Relaxed structures: MnBi2Te4

Sheets with different numbers of (0001) layers were taken from layered MnBi2Te4, stacked as in the bulk. Each sheet stands free in vacuum, and its atoms and in-plane lattice relaxed.

A sheet of MnBi2Te4 (R-3m), 1 layer, spin-polarized, relaxed in PBE+D3(BJ) (VASP):
7
Lattice="4.2602 0 0 -2.1301 3.6894 0 0 0 23.7971" pbc="T T F"
Te 0 0 6.472
Bi 2.13 1.23 8.242
Te 0 2.46 10.393
Mn 0 0 11.899
Te 2.13 1.23 13.404
Bi 0 2.46 15.555
Te 0 0 17.325

A sheet of MnBi2Te4 (R-3m), 2 layers, spin-polarized, relaxed in PBE+D3(BJ) (VASP):
14
Lattice="4.2702 0 0 -2.1351 3.6981 0 0 0 37.2454" pbc="T T F"
Te 0 0 6.465
Bi 2.135 1.233 8.23
Te 0 2.465 10.378
Mn 0 0 11.876
Te 2.135 1.233 13.377
Bi 0 2.465 15.516
Te 0 0 17.29
Te 2.135 1.233 19.955
Bi 0 2.465 21.73
Te 0 0 23.869
Mn 2.135 1.233 25.369
Te 0 2.465 26.867
Bi 0 0 29.015
Te 2.135 1.233 30.78
